Relaxed structures: CoSn8

One point defect at a time was put into CoSn8: Sn vacancy (next to 1 Co and 8 Sn); Sn interstitial. The perfect cell has 27 atoms. Its lattice was held, and the atoms relaxed.

CoSn8 (P31m), relaxed in PBEsol (our DFT code):
{"group": "P31m", "cell": {"a": 7.996, "c": 3.962}, "sites": [["Co", "1a", 0, 0, 0.0011], ["Sn", "2b", "1/3", "2/3", 0.4987], ["Sn", "3c", 0, 0.2308, 0.5005], ["Sn", "3c", 0, 0.6486, 0]]}

CoSn8 (P31m), relaxed in SG4 (VASP):
{"group": "P31m", "cell": {"a": 7.969, "c": 3.937}, "sites": [["Co", "1a", 0, 0, 0.0004], ["Sn", "2b", "1/3", "2/3", 0.4997], ["Sn", "3c", 0, 0.232, 0.5001], ["Sn", "3c", 0, 0.6456, 0.9999]]}

A neutral Sn vacancy (next to 1 Co and 8 Sn) in CoSn8 (P31m), 27-atom cell, relaxed in PBEsol (our DFT code):
26
Lattice="7.9964 0 3.9621 -3.9982 6.9251 3.9621 -3.9982 -6.9251 3.9621" pbc="T T T"
Sn 0.953 -1.512 1.783
Sn 0.953 1.512 1.783
Sn -1.925 0 2.084
Sn -1.232 -2.461 3.912
Co 0.047 0 3.937
Sn 2.803 0 3.928
Co 7.674 0 3.949
Sn -1.232 2.461 3.912
Sn -3.909 -2.392 5.779
Sn -3.909 2.392 5.779
Sn -0.014 -4.573 5.931
Sn 0.98 -1.583 5.946
Sn -1.815 0 5.92
Sn 0.98 1.583 5.946
Sn -0.014 4.573 5.931
Sn 3.993 -2.382 6.153
Sn 3.993 2.382 6.153
Sn -1.33 -2.429 7.936
Co 0.024 0 7.921
Sn -1.33 2.429 7.936
Sn 2.4 -4.544 7.951
Sn 2.771 0 8.031
Sn 2.4 4.544 7.951
Sn -1.93 0 9.79
Sn 0.922 -1.539 10.08
Sn 0.922 1.539 10.08

A neutral Sn vacancy (next to 1 Co and 8 Sn) in CoSn8 (P31m), 27-atom cell, relaxed in SG4 (VASP):
26
Lattice="7.9691 0 3.9375 -3.9845 6.9014 3.9375 -3.9845 -6.9014 3.9375" pbc="T T T"
Sn 0.951 -1.518 1.782
Sn 0.951 1.518 1.782
Sn -1.93 0 2.067
Sn -1.264 -2.456 3.894
Co 0.049 0 3.915
Sn 2.828 0 3.92
Co 7.651 0 3.928
Sn -1.264 2.456 3.894
Sn -3.901 -2.375 5.784
Sn -3.901 2.375 5.784
Sn -0.015 -4.58 5.852
Sn 0.973 -1.59 5.907
Sn -1.82 0 5.896
Sn 0.973 1.59 5.907
Sn -0.015 4.58 5.852
Sn 3.973 -2.372 6.088
Sn 3.973 2.372 6.088
Sn 2.39 -4.505 7.896
Sn -1.326 -2.453 7.887
Co 0.034 0 7.878
Sn -1.326 2.453 7.887
Sn 2.39 4.505 7.896
Sn 2.794 0 7.967
Sn -1.918 0 9.726
Sn 0.94 -1.541 10.025
Sn 0.94 1.541 10.025

A neutral Sn vacancy (next to 1 Co and 8 Sn) in CoSn8 (P31m), 27-atom cell, relaxed in r2SCAN (our DFT code):
26
Lattice="8.0616 0 4.0326 -4.0308 6.9816 4.0326 -4.0308 -6.9816 4.0326" pbc="T T T"
Sn -1.933 0 2.144
Sn 2.756 0 3.918
Sn -1.122 -2.477 3.98
Co 0.049 0 4
Co 7.688 0 4.006
Sn -1.122 2.477 3.98
Sn -3.94 -2.422 5.744
Sn -3.94 2.422 5.744
Sn -3.079 -5.478 5.806
Sn -3.079 5.478 5.806
Sn -1.792 0 6.003
Sn -0.017 -4.566 6.094
Sn 1.039 -1.567 6.052
Sn 1.039 1.567 6.052
Sn -0.017 4.566 6.094
Sn 4.063 -2.424 6.428
Sn 4.063 2.424 6.428
Co 0.018 0 8.042
Sn 2.354 -4.651 8.116
Sn -1.312 -2.386 8.052
Sn -1.312 2.386 8.052
Sn 2.354 4.651 8.116
Sn 2.72 0 8.247
Sn -1.974 0 9.943
Sn 0.859 -1.54 10.252
Sn 0.859 1.54 10.252

A neutral Sn interstitial in CoSn8 (P31m), 27-atom cell, relaxed in PBEsol (our DFT code):
{"group": "R3", "cell": {"a": 13.85, "c": 11.886}, "sites": [["Co", "9b", 0.0011, 0.3322, 0.672], ["Sn", "3a", 0, 0, 0.077], ["Sn", "3a", 0, 0, 0.3224], ["Sn", "3a", 0, 0, 0.57], ["Sn", "3a", 0, 0, 0.8246], ["Sn", "9b", 0.0003, 0.6667, 0.8386], ["Sn", "9b", 0.064, 0.2452, 0.8386], ["Sn", "9b", 0.0645, 0.2438, 0.5035], ["Sn", "9b", 0.0655, 0.244, 0.1743], ["Sn", "9b", 0.1978, 0.7753, 0.0059], ["Sn", "9b", 0.2, 0.7734, 0.6714], ["Sn", "9b", 0.2016, 0.7705, 0.3387]]}

A neutral Sn interstitial in CoSn8 (P31m), 27-atom cell, relaxed in SG4 (VASP):
{"group": "R3", "cell": {"a": 13.803, "c": 11.812}, "sites": [["Co", "9b", 0.0012, 0.3357, 0.3388], ["Sn", "3a", 0, 0, 0.0765], ["Sn", "3a", 0, 0, 0.3217], ["Sn", "3a", 0, 0, 0.5692], ["Sn", "3a", 0, 0, 0.824], ["Sn", "9b", 0.0002, 0.6673, 0.1721], ["Sn", "9b", 0.0648, 0.245, 0.8387], ["Sn", "9b", 0.0649, 0.2432, 0.5034], ["Sn", "9b", 0.0656, 0.2431, 0.1746], ["Sn", "9b", 0.1971, 0.7741, 0.0062], ["Sn", "9b", 0.1994, 0.7721, 0.671], ["Sn", "9b", 0.201, 0.7692, 0.339]]}

A neutral Sn interstitial in CoSn8 (P31m), 27-atom cell, relaxed in r2SCAN (our DFT code):
{"group": "R3", "cell": {"a": 13.963, "c": 12.098}, "sites": [["Co", "9b", 0, 0.3311, 0.0058], ["Sn", "3a", 0, 0, 0.1505], ["Sn", "3a", 0, 0, 0.4023], ["Sn", "3a", 0, 0, 0.648], ["Sn", "3a", 0, 0, 0.8973], ["Sn", "9b", 0.0004, 0.6659, 0.5061], ["Sn", "9b", 0.0619, 0.2452, 0.1732], ["Sn", "9b", 0.0633, 0.2446, 0.8379], ["Sn", "9b", 0.0656, 0.2462, 0.5069], ["Sn", "9b", 0.199, 0.7771, 0.3379], ["Sn", "9b", 0.1997, 0.7767, 0.008], ["Sn", "9b", 0.2022, 0.7725, 0.6721]]}
